Relaxed structures: Hf2TiPd4As4

In Hf2TiPd4As4, one As atom in 16 (next to 2 Hf, 4 Pd and 1 Ti) was replaced by Si or Te. All runs used one cell of 44 atoms, in which the atoms and the lattice relaxed.

Hf2TiPd4As4 (Pm), relaxed in SCAN+rVV10 (VASP):
{"group": "Pm", "cell": {"a": 6.414, "b": 3.841, "c": 7.563, "beta": 90.58}, "sites": [["As", "1a", 0.2083, 0, 0.6822], ["As", "1a", 0.6702, 0, 0.4252], ["As", "1b", 0.2364, 0.5, 0.1991], ["As", "1b", 0.7037, 0.5, 0.94], ["Hf", "1a", 0.9982, 0, 0.9987], ["Hf", "1b", 0.9166, 0.5, 0.6215], ["Pd", "1a", 0.0918, 0, 0.3727], ["Pd", "1a", 0.6053, 0, 0.7411], ["Pd", "1b", 0.3058, 0.5, 0.8741], ["Pd", "1b", 0.8199, 0.5, 0.2501], ["Ti", "1a", 0.4942, 0, 0.1263]]}

Hf2TiPd4As4 (Pm), relaxed in HSE06 (our DFT code):
{"group": "Pm", "cell": {"a": 6.48, "b": 3.853, "c": 7.641, "beta": 90.79}, "sites": [["As", "1a", 0.2007, 0, 0.6854], ["As", "1a", 0.6707, 0, 0.4241], ["As", "1b", 0.2398, 0.5, 0.1959], ["As", "1b", 0.7053, 0.5, 0.9398], ["Hf", "1a", 0.9999, 0, 0.0012], ["Hf", "1b", 0.9136, 0.5, 0.6193], ["Pd", "1a", 0.0941, 0, 0.3722], ["Pd", "1a", 0.6013, 0, 0.7412], ["Pd", "1b", 0.3087, 0.5, 0.8739], ["Pd", "1b", 0.8198, 0.5, 0.2499], ["Ti", "1a", 0.4964, 0, 0.1279]]}

Si substituting for As (next to 2 Hf, 4 Pd and 1 Ti) in Hf2TiPd4As4 (Pm), 1 in 16, relaxed in r2SCAN (our DFT code):
44
Lattice="-6.3974 0 -7.688 6.5442 0 -7.6606 6.4708 -7.7115 0.0137" pbc="T T T"
Ti 3.344 -3.848 -14.35
As 1.659 -1.923 -13.858
Pd 5.419 -5.774 -13.396
Pd 0.705 0 -12.497
As 4.448 -3.843 -12.066
As -2.018 0 -12.081
Hf 6.022 -5.789 -10.571
Hf -0.449 -1.923 -10.584
As 1.413 -3.848 -10.099
As 1.429 0 -10.118
Pd 4.023 0 -9.796
Pd -2.459 0 -9.657
Pd 4.004 -3.852 -9.642
Pd 2.082 -5.775 -8.648
Pd 8.556 -5.798 -8.628
Pd 2.086 -1.914 -8.642
As 4.661 -5.773 -8.105
As -1.81 -1.938 -8.119
As 4.635 -1.906 -8.114
Hf 0.078 -3.875 -7.681
Hf 6.549 -3.837 -7.667
Hf 0.078 0 -7.673
Ti 3.27 -3.863 -6.676
Ti -3.193 0 -6.723
Ti 3.283 0 -6.668
As 1.586 -5.788 -6.184
As 8.048 -5.782 -6.163
As 1.578 -1.93 -6.176
Pd 5.32 -5.806 -5.689
Pd -1.151 -1.906 -5.703
Pd 5.346 -1.938 -5.722
Pd 0.633 -3.858 -4.817
Pd 7.103 -3.854 -4.803
Pd 0.611 0 -4.812
Si -2.032 0 -4.459
As 4.375 -3.869 -4.391
Hf 5.951 -5.792 -2.895
Hf -0.52 -1.92 -2.908
As 1.339 -3.864 -2.425
As 1.351 0 -2.421
Pd 3.93 -3.859 -1.968
Pd 2.009 -1.937 -0.973
As 4.562 -5.805 -0.439
Hf -0.008 0 -0.008

Si substituting for As (next to 2 Hf, 4 Pd and 1 Ti) in Hf2TiPd4As4 (Pm), 1 in 16, relaxed in PBEsol (our DFT code):
44
Lattice="-6.326 0 -7.6408 6.4439 0 -7.5909 6.3849 -7.6815 0.0249" pbc="T T T"
Ti 3.266 -3.836 -14.253
As 1.607 -1.916 -13.739
Pd 5.318 -5.754 -13.275
Pd 0.684 0 -12.405
As 4.347 -3.831 -11.965
As -2.035 0 -11.993
Hf 5.935 -5.767 -10.471
Hf -0.45 -1.914 -10.496
As 1.432 0 -10.057
As 1.411 -3.834 -10.038
Pd 3.958 0 -9.665
Pd 3.94 -3.839 -9.55
Pd -2.439 0 -9.577
Pd 2.041 -5.754 -8.587
Pd 8.428 -5.772 -8.559
Pd 2.043 -1.909 -8.584
As -1.813 -1.928 -8.053
As 4.572 -5.754 -8.028
As 4.552 -1.903 -8.036
Hf 0.056 -3.855 -7.628
Hf 6.441 -3.827 -7.604
Hf 0.058 0 -7.625
Ti -3.173 0 -6.694
Ti 3.207 -3.846 -6.637
Ti 3.217 0 -6.632
As 1.549 -5.765 -6.123
As 7.923 -5.761 -6.094
As 1.538 -1.92 -6.119
Pd -1.151 -1.9 -5.656
Pd 5.259 -1.928 -5.66
Pd 5.234 -5.781 -5.631
Pd 0.624 -3.841 -4.786
Pd 7.009 -3.84 -4.761
Pd 0.607 0 -4.778
Si -2.036 0 -4.411
As 4.288 -3.85 -4.35
Hf 5.877 -5.764 -2.854
Hf -0.508 -1.917 -2.879
As 1.352 -3.847 -2.422
As 1.359 0 -2.416
Pd 3.881 -3.842 -1.934
Pd 1.982 -1.928 -0.971
As 4.493 -5.778 -0.42
Hf -0.012 0 -0.015

Si substituting for As (next to 2 Hf, 4 Pd and 1 Ti) in Hf2TiPd4As4 (Pm), 1 in 16, relaxed in SCAN+rVV10 (VASP):
44
Lattice="-6.3329 0 -7.6032 6.4452 0 -7.5486 6.3891 -7.6777 0.0273" pbc="T T T"
Ti 3.258 -3.837 -14.174
As 1.592 -1.916 -13.654
Pd 5.312 -5.75 -13.206
Pd 0.674 0 -12.331
As 4.359 -3.828 -11.903
As -2.026 0 -11.93
Hf 5.942 -5.763 -10.411
Hf -0.447 -1.914 -10.438
As 1.419 -3.833 -9.986
As 1.44 0 -10.006
Pd 3.974 0 -9.642
Pd 3.959 -3.837 -9.513
Pd -2.424 0 -9.54
Pd 2.023 -5.751 -8.531
Pd 8.414 -5.769 -8.502
Pd 2.025 -1.909 -8.529
As 4.566 -5.749 -7.986
As -1.823 -1.928 -8.013
As 4.545 -1.9 -7.995
Hf 0.048 -3.858 -7.597
Hf 6.437 -3.82 -7.57
Hf 0.046 0 -7.591
Hf 6.422 0 -7.57
Ti 3.202 -3.841 -6.598
Ti -3.187 0 -6.648
Ti 3.216 0 -6.591
As 1.536 -5.761 -6.078
As 1.527 -1.919 -6.075
As 7.916 -5.758 -6.048
Pd 5.234 -5.776 -5.602
Pd -1.155 -1.902 -5.629
Pd 5.256 -1.928 -5.631
Pd 0.621 -3.841 -4.753
Pd 7.01 -3.837 -4.725
Pd 0.599 0 -4.747
Si -2.02 0 -4.403
As 4.302 -3.849 -4.327
Hf -0.504 -1.912 -2.863
Hf 5.885 -5.765 -2.836
As 1.363 -3.844 -2.41
As 1.37 0 -2.404
Pd 3.903 -3.841 -1.937
Pd 1.967 -1.926 -0.956
As 4.488 -5.777 -0.419

Si substituting for As (next to 2 Hf, 4 Pd and 1 Ti) in Hf2TiPd4As4 (Pm), 1 in 16, relaxed in HSE06 (our DFT code):
44
Lattice="-6.3862 0 -7.6596 6.536 0 -7.6351 6.4611 -7.7013 0.0123" pbc="T T T"
Ti 3.341 -3.842 -14.301
As 1.67 -1.923 -13.806
Pd 5.405 -5.766 -13.352
Pd 0.728 0 -12.457
As 4.445 -3.831 -12.032
As -2.014 0 -12.047
Hf -0.446 -1.921 -10.553
Hf 6.015 -5.781 -10.541
As 1.411 -3.843 -10.056
As 1.427 0 -10.077
Pd 4.008 0 -9.745
Pd 3.992 -3.846 -9.609
Pd -2.461 0 -9.626
Pd 2.082 -5.768 -8.617
Pd 8.545 -5.79 -8.599
Pd 2.084 -1.911 -8.611
As 4.649 -5.766 -8.078
As -1.812 -1.935 -8.09
As 4.625 -1.906 -8.086
Hf 0.074 -3.869 -7.648
Hf 6.535 -3.832 -7.636
Hf 0.074 0 -7.641
Hf 6.523 0 -7.639
Ti 3.266 -3.86 -6.654
Ti -3.188 0 -6.694
Ti 3.279 0 -6.648
As 1.595 -5.778 -6.158
As 1.59 -1.927 -6.151
As 8.051 -5.774 -6.139
Pd 5.311 -5.798 -5.677
Pd -1.15 -1.904 -5.689
Pd 5.33 -1.935 -5.705
Pd 0.653 -3.854 -4.801
Pd 7.114 -3.847 -4.789
Pd 0.633 0 -4.804
As 4.37 -3.87 -4.385
Si -2.05 0 -4.444
Hf 5.946 -5.784 -2.892
Hf -0.515 -1.917 -2.904
As 1.336 -3.858 -2.408
As 1.346 0 -2.407
Pd 3.917 -3.855 -1.962
Pd 2.008 -1.933 -0.969
As 4.55 -5.796 -0.438

Te substituting for As (next to 2 Hf, 4 Pd and 1 Ti) in Hf2TiPd4As4 (Pm), 1 in 16, relaxed in r2SCAN (our DFT code):
44
Lattice="-6.4166 0 -7.6864 6.6022 0 -7.6905 6.5094 -7.7508 -0.0021" pbc="T T T"
Hf 0.195 0 -15.354
Ti 3.416 -3.867 -14.4
As 1.709 -1.941 -13.905
Pd 5.524 -5.819 -13.467
Pd 0.738 0 -12.502
As 4.526 -3.885 -12.12
As -1.988 0 -12.111
Hf 6.068 -5.813 -10.622
Hf -0.441 -1.937 -10.619
As 1.439 -3.846 -10.124
As 1.386 0 -10.082
Pd 4.032 -3.878 -9.694
Pd -2.489 0 -9.689
Pd 4.019 0 -9.494
Pd 2.105 -5.804 -8.688
Pd 8.614 -5.808 -8.636
Pd 2.105 -1.943 -8.634
As 4.693 -5.817 -8.175
As -1.817 -1.934 -8.173
As 4.715 -1.978 -8.149
Hf 0.109 -3.864 -7.681
Hf 6.618 -3.887 -7.683
Hf 0.09 0 -7.672
Ti -3.26 0 -6.849
Ti 3.323 -3.884 -6.712
Ti 3.308 0 -6.684
As 1.617 -5.81 -6.216
As 8.156 -5.82 -6.166
As 1.646 -1.93 -6.164
Pd 5.459 -5.782 -5.806
Pd -1.051 -1.969 -5.804
Pd 5.431 -1.932 -5.778
Pd 0.664 -3.884 -4.831
Pd 7.173 -3.867 -4.834
Pd 0.644 0 -4.811
As 4.433 -3.865 -4.432
Te -2.195 0 -4.369
Hf 6.018 -5.746 -2.892
Hf -0.491 -2.005 -2.89
As 1.347 -3.904 -2.435
As 1.299 0 -2.418
Pd 3.939 -3.873 -2.006
Pd 2.012 -1.946 -1
As 4.622 -5.773 -0.461

Te substituting for As (next to 2 Hf, 4 Pd and 1 Ti) in Hf2TiPd4As4 (Pm), 1 in 16, relaxed in PBEsol (our DFT code):
44
Lattice="-6.34 0 -7.6407 6.4994 0 -7.6248 6.4197 -7.7149 0.008" pbc="T T T"
Hf 0.16 0 -15.254
Ti 3.335 -3.852 -14.302
As 1.653 -1.93 -13.796
Pd 5.409 -5.79 -13.341
Pd 0.722 0 -12.419
As 4.424 -3.867 -12.017
As -1.999 0 -12.022
Hf 5.983 -5.784 -10.524
Hf -0.437 -1.93 -10.532
As 1.441 -3.832 -10.065
As 1.391 0 -10.026
Pd 3.97 -3.855 -9.6
Pd -2.457 0 -9.608
Pd 3.958 0 -9.428
Pd 2.067 -5.776 -8.631
Pd 8.483 -5.783 -8.576
Pd 2.064 -1.932 -8.584
As 4.605 -5.788 -8.099
As 4.621 -1.963 -8.069
As -1.815 -1.927 -8.107
Hf 6.506 -3.866 -7.628
Hf 0.086 -3.849 -7.636
Hf 0.069 0 -7.625
Ti -3.229 0 -6.803
Ti 3.255 -3.863 -6.669
Ti 3.247 0 -6.65
As 1.573 -5.785 -6.163
As 8.022 -5.79 -6.108
As 1.602 -1.925 -6.116
Pd 5.359 -5.755 -5.74
Pd -1.061 -1.96 -5.748
Pd 5.329 -1.925 -5.709
Pd 0.659 -3.866 -4.8
Pd 7.079 -3.849 -4.792
Pd 0.646 0 -4.783
As 4.344 -3.848 -4.384
Te -2.188 0 -4.344
Hf 5.939 -5.729 -2.855
Hf -0.48 -1.986 -2.863
As 1.361 -3.883 -2.432
As 1.324 0 -2.416
Pd 3.89 -3.859 -1.967
Pd 1.988 -1.939 -0.998
As 4.542 -5.752 -0.436

Te substituting for As (next to 2 Hf, 4 Pd and 1 Ti) in Hf2TiPd4As4 (Pm), 1 in 16, relaxed in SCAN+rVV10 (VASP):
44
Lattice="-6.3528 0 -7.5989 6.5088 0 -7.5799 6.4308 -7.7109 0.0095" pbc="T T T"
Hf 0.153 0 -15.169
Ti 3.331 -3.853 -14.215
As 1.644 -1.935 -13.698
Pd 5.425 -5.787 -13.286
Pd 0.713 0 -12.336
As 4.445 -3.866 -11.953
As -1.985 0 -11.958
Hf 5.997 -5.783 -10.463
Hf -0.434 -1.928 -10.472
As 1.45 -3.826 -10.01
As 1.396 0 -9.965
Pd 3.986 -3.856 -9.564
Pd -2.456 0 -9.572
Pd 3.983 0 -9.371
Pd 2.05 -5.769 -8.568
Pd 8.479 -5.782 -8.506
Pd 2.049 -1.929 -8.516
As 4.599 -5.788 -8.06
As -1.832 -1.923 -8.069
As 4.628 -1.969 -8.035
Hf 6.509 -3.875 -7.591
Hf 0.078 -3.836 -7.601
Hf 0.053 0 -7.588
Ti -3.263 0 -6.753
Ti 3.253 -3.858 -6.625
Ti 3.257 0 -6.609
As 1.566 -5.776 -6.108
As 1.604 -1.918 -6.059
As 8.035 -5.793 -6.049
Pd 5.367 -5.755 -5.722
Pd -1.063 -1.956 -5.732
Pd 5.347 -1.924 -5.696
Pd 0.649 -3.857 -4.766
Pd 7.08 -3.853 -4.757
Pd 0.639 0 -4.747
As 4.367 -3.845 -4.364
Te -2.177 0 -4.315
Hf 5.962 -5.719 -2.837
Hf -0.469 -1.992 -2.846
As 1.372 -3.885 -2.421
As 1.33 0 -2.4
Pd 3.908 -3.855 -1.975
Pd 1.972 -1.942 -0.978
As 4.55 -5.742 -0.446

Te substituting for As (next to 2 Hf, 4 Pd and 1 Ti) in Hf2TiPd4As4 (Pm), 1 in 16, relaxed in HSE06 (our DFT code):
44
Lattice="-6.4009 0 -7.6678 6.5809 0 -7.6676 6.4909 -7.7422 0.0001" pbc="T T T"
Hf 0.188 0 -15.308
Ti 3.401 -3.857 -14.359
As 1.705 -1.939 -13.87
Pd 5.491 -5.817 -13.43
Pd 0.755 0 -12.468
As 4.504 -3.882 -12.094
As -1.991 0 -12.086
Hf 6.05 -5.808 -10.596
Hf -0.441 -1.934 -10.596
As 1.428 -3.841 -10.086
As 1.381 0 -10.051
Pd 4.017 -3.875 -9.667
Pd -2.486 0 -9.666
Pd 4.006 0 -9.48
Pd 2.098 -5.799 -8.667
Pd 8.59 -5.803 -8.609
Pd 2.099 -1.939 -8.609
As 4.667 -5.81 -8.146
As 4.691 -1.972 -8.127
As -1.823 -1.932 -8.146
Hf 0.099 -3.863 -7.652
Hf 6.59 -3.88 -7.652
Hf 0.075 0 -7.65
Ti -3.255 0 -6.831
Ti 3.311 -3.885 -6.692
Ti 3.293 0 -6.656
As 1.615 -5.803 -6.202
As 8.14 -5.816 -6.146
As 1.649 -1.926 -6.147
Pd 5.433 -5.774 -5.784
Pd -1.058 -1.968 -5.784
Pd 5.401 -1.925 -5.762
Pd 0.679 -3.883 -4.818
Pd 7.17 -3.86 -4.818
Pd 0.656 0 -4.795
As 4.414 -3.861 -4.426
Te -2.187 0 -4.367
Hf 6.002 -5.739 -2.889
Hf -0.489 -2.003 -2.889
As 1.338 -3.901 -2.418
As 1.293 0 -2.403
Pd 3.927 -3.868 -2
Pd 2.008 -1.943 -0.999
As 4.601 -5.77 -0.459
